Relaxed structures: Hf5Mn4Ru

In Hf5Mn4Ru, every Ru atom was replaced by Fe or Cu. Each began in the structure of Hf5Mn4Ru, and the atoms and the lattice relaxed within its symmetry.

Hf5Mn4Ru (P4/mmm), spin-polarized, relaxed in N12 (VASP):
{"group": "P4/mmm", "cell": {"a": 3.138, "c": 15.711}, "sites": [["Hf", "1a", 0, 0, 0], ["Hf", "2g", 0, 0, 0.1986], ["Hf", "2g", 0, 0, 0.3958], ["Mn", "2h", 0.5, 0.5, 0.0986], ["Mn", "2h", 0.5, 0.5, 0.2971], ["Ru", "1d", 0.5, 0.5, 0.5]]}

Hf5Mn4Ru (P4/mmm), spin-polarized, relaxed in LDA (our DFT code) (doubtful):
{"group": "P4/mmm", "cell": {"a": 3.103, "c": 15.532}, "sites": [["Hf", "1a", 0, 0, 0], ["Hf", "2g", 0, 0, 0.198], ["Hf", "2g", 0, 0, 0.3952], ["Mn", "2h", 0.5, 0.5, 0.0986], ["Mn", "2h", 0.5, 0.5, 0.2969], ["Ru", "1d", 0.5, 0.5, 0.5]]}

Hf5Mn4Ru (P4/mmm), spin-polarized, relaxed in HISS (our DFT code) (doubtful):
{"group": "P4/mmm", "cell": {"a": 3.198, "c": 17.61}, "sites": [["Hf", "1a", 0, 0, 0], ["Hf", "2g", 0, 0, 0.2344], ["Hf", "2g", 0, 0, 0.4074], ["Mn", "2h", 0.5, 0.5, 0.112], ["Mn", "2h", 0.5, 0.5, 0.3141], ["Ru", "1d", 0.5, 0.5, 0.5]]}

Hf5Mn4Ru (P4/mmm), spin-polarized, relaxed in HSE06 (our DFT code) (doubtful):
{"group": "P4/mmm", "cell": {"a": 3.198, "c": 17.371}, "sites": [["Hf", "1a", 0, 0, 0], ["Hf", "2g", 0, 0, 0.2307], ["Hf", "2g", 0, 0, 0.406], ["Mn", "2h", 0.5, 0.5, 0.1106], ["Mn", "2h", 0.5, 0.5, 0.3121], ["Ru", "1d", 0.5, 0.5, 0.5]]}

Hf5Mn4Fe (P4/mmm), spin-polarized, relaxed in LDA (our DFT code) (doubtful):
{"group": "P4/mmm", "cell": {"a": 3.077, "c": 15.412}, "sites": [["Fe", "1d", 0.5, 0.5, 0.5], ["Hf", "1a", 0, 0, 0], ["Hf", "2g", 0, 0, 0.2007], ["Hf", "2g", 0, 0, 0.4003], ["Mn", "2h", 0.5, 0.5, 0.0999], ["Mn", "2h", 0.5, 0.5, 0.3008]]}

Hf5Mn4Fe (P4/mmm), spin-polarized, relaxed in r2SCAN (our DFT code) (doubtful):
{"group": "P4/mmm", "cell": {"a": 3.242, "c": 16.754}, "sites": [["Fe", "1d", 0.5, 0.5, 0.5], ["Hf", "1a", 0, 0, 0], ["Hf", "2g", 0, 0, 0.2036], ["Hf", "2g", 0, 0, 0.4086], ["Mn", "2h", 0.5, 0.5, 0.1019], ["Mn", "2h", 0.5, 0.5, 0.3049]]}

Hf5Mn4Fe (P4/mmm), spin-polarized, relaxed in HISS (our DFT code) (doubtful):
{"group": "P4/mmm", "cell": {"a": 3.202, "c": 17.616}, "sites": [["Fe", "1d", 0.5, 0.5, 0.5], ["Hf", "1a", 0, 0, 0], ["Hf", "2g", 0, 0, 0.231], ["Hf", "2g", 0, 0, 0.4029], ["Mn", "2h", 0.5, 0.5, 0.1105], ["Mn", "2h", 0.5, 0.5, 0.3121]]}

Hf5Mn4Cu (P4/mmm), spin-polarized, relaxed in PBEsol (VASP):
{"group": "P4/mmm", "cell": {"a": 3.126, "c": 15.775}, "sites": [["Cu", "1d", 0.5, 0.5, 0.5], ["Hf", "1a", 0, 0, 0], ["Hf", "2g", 0, 0, 0.1982], ["Hf", "2g", 0, 0, 0.3918], ["Mn", "2h", 0.5, 0.5, 0.0982], ["Mn", "2h", 0.5, 0.5, 0.299]]}

Hf5Mn4Cu (P4/mmm), spin-polarized, relaxed in N12 (VASP):
{"group": "P4/mmm", "cell": {"a": 3.128, "c": 15.834}, "sites": [["Cu", "1d", 0.5, 0.5, 0.5], ["Hf", "1a", 0, 0, 0], ["Hf", "2g", 0, 0, 0.1975], ["Hf", "2g", 0, 0, 0.3897], ["Mn", "2h", 0.5, 0.5, 0.098], ["Mn", "2h", 0.5, 0.5, 0.2985]]}

Hf5Mn4Cu (P4/mmm), spin-polarized, relaxed in LDA (our DFT code):
{"group": "P4/mmm", "cell": {"a": 3.094, "c": 15.603}, "sites": [["Cu", "1d", 0.5, 0.5, 0.5], ["Hf", "1a", 0, 0, 0], ["Hf", "2g", 0, 0, 0.1978], ["Hf", "2g", 0, 0, 0.3922], ["Mn", "2h", 0.5, 0.5, 0.0984], ["Mn", "2h", 0.5, 0.5, 0.2991]]}

Hf5Mn4Cu (P4/mmm), spin-polarized, relaxed in r2SCAN (our DFT code) (doubtful):
{"group": "P4/mmm", "cell": {"a": 3.26, "c": 16.606}, "sites": [["Cu", "1d", 0.5, 0.5, 0.5], ["Hf", "1a", 0, 0, 0], ["Hf", "2g", 0, 0, 0.2007], ["Hf", "2g", 0, 0, 0.4031], ["Mn", "2h", 0.5, 0.5, 0.1008], ["Mn", "2h", 0.5, 0.5, 0.3027]]}

Hf5Mn4Cu (P4/mmm), spin-polarized, relaxed in HISS (our DFT code) (doubtful):
{"group": "P4/mmm", "cell": {"a": 3.2, "c": 17.492}, "sites": [["Cu", "1d", 0.5, 0.5, 0.5], ["Hf", "1a", 0, 0, 0], ["Hf", "2g", 0, 0, 0.2295], ["Hf", "2g", 0, 0, 0.4017], ["Mn", "2h", 0.5, 0.5, 0.1113], ["Mn", "2h", 0.5, 0.5, 0.3143]]}

Hf5Mn4Cu (P4/mmm), spin-polarized, relaxed in HSE06 (our DFT code) (doubtful):
{"group": "P4/mmm", "cell": {"a": 3.193, "c": 17.273}, "sites": [["Cu", "1d", 0.5, 0.5, 0.5], ["Hf", "1a", 0, 0, 0], ["Hf", "2g", 0, 0, 0.2239], ["Hf", "2g", 0, 0, 0.399], ["Mn", "2h", 0.5, 0.5, 0.1119], ["Mn", "2h", 0.5, 0.5, 0.3124]]}
